Relaxed structures: SnSeTe

Biaxial strain was applied to a sheet of SnSeTe in its plane. Positive strain is tensile. Only the atoms relaxed in the strained cells.

A sheet of SnSeTe, relaxed in PW91 (VASP):
3
Lattice="3.9921 0 0 -1.9961 3.4573 0 0 0 16.4238" pbc="T T F"
Se 0 0 6.482
Sn 1.996 1.152 8.045
Te 0 2.305 9.893

A sheet of SnSeTe, +1.2% biaxial strain in its plane, relaxed in PBEsol (GPAW):
3
Lattice="3.9538 0 0 -1.9769 3.4241 0 0 0 16.4238" pbc="T T F"
Se 0 0 6.509
Sn 1.977 1.141 8.048
Te 0 2.283 9.863

A sheet of SnSeTe, +1.2% biaxial strain in its plane, relaxed in PW91 (VASP):
3
Lattice="4.0402 0 0 -2.0201 3.4989 0 0 0 16.4238" pbc="T T F"
Se 0 0 6.499
Sn 2.02 1.166 8.05
Te 0 2.333 9.872

A sheet of SnSeTe, +1.2% biaxial strain in its plane, relaxed in r2SCAN (GPAW):
3
Lattice="4.0266 0 0 -2.0133 3.4871 0 0 0 16.4238" pbc="T T F"
Se 0 0 6.536
Sn 2.013 1.162 8.062
Te 0 2.325 9.822

A sheet of SnSeTe, +1.2% biaxial strain in its plane, relaxed in LDA (CP2K):
3
Lattice="3.9365 0 0 -1.9682 3.4091 0 0 0 16.4238" pbc="T T F"
Se 0 0 6.522
Sn 1.968 1.136 8.048
Te 0 2.273 9.85

A sheet of SnSeTe, +2.4% biaxial strain in its plane, relaxed in PBEsol (GPAW):
3
Lattice="4.0007 0 0 -2.0003 3.4647 0 0 0 16.4238" pbc="T T F"
Se 0 0 6.525
Sn 2 1.155 8.053
Te 0 2.31 9.842

A sheet of SnSeTe, +2.4% biaxial strain in its plane, relaxed in PW91 (VASP):
3
Lattice="4.0881 0 0 -2.0441 3.5404 0 0 0 16.4238" pbc="T T F"
Se 0 0 6.516
Sn 2.044 1.18 8.056
Te 0 2.36 9.849

A sheet of SnSeTe, +2.4% biaxial strain in its plane, relaxed in r2SCAN (GPAW):
3
Lattice="4.0743 0 0 -2.0372 3.5285 0 0 0 16.4238" pbc="T T F"
Se 0 0 6.551
Sn 2.037 1.176 8.064
Te 0 2.352 9.806

A sheet of SnSeTe, +2.4% biaxial strain in its plane, relaxed in LDA (CP2K):
3
Lattice="3.9832 0 0 -1.9916 3.4495 0 0 0 16.4238" pbc="T T F"
Se 0 0 6.536
Sn 1.992 1.15 8.053
Te 0 2.3 9.831

A sheet of SnSeTe, +3.6% biaxial strain in its plane, relaxed in PBEsol (GPAW):
3
Lattice="4.0475 0 0 -2.0238 3.5053 0 0 0 16.4238" pbc="T T F"
Se 0 0 6.543
Sn 2.024 1.168 8.059
Te 0 2.337 9.819

A sheet of SnSeTe, +3.6% biaxial strain in its plane, relaxed in PW91 (VASP):
3
Lattice="4.1361 0 0 -2.068 3.5819 0 0 0 16.4238" pbc="T T F"
Se 0 0 6.533
Sn 2.068 1.194 8.061
Te 0 2.388 9.827

A sheet of SnSeTe, +3.6% biaxial strain in its plane, relaxed in r2SCAN (GPAW):
3
Lattice="4.1221 0 0 -2.061 3.5698 0 0 0 16.4238" pbc="T T F"
Se 0 0 6.566
Sn 2.061 1.19 8.065
Te 0 2.38 9.789

A sheet of SnSeTe, +3.6% biaxial strain in its plane, relaxed in LDA (CP2K):
3
Lattice="4.0298 0 0 -2.0149 3.4899 0 0 0 16.4238" pbc="T T F"
Se 0 0 6.551
Sn 2.015 1.163 8.057
Te 0 2.327 9.813
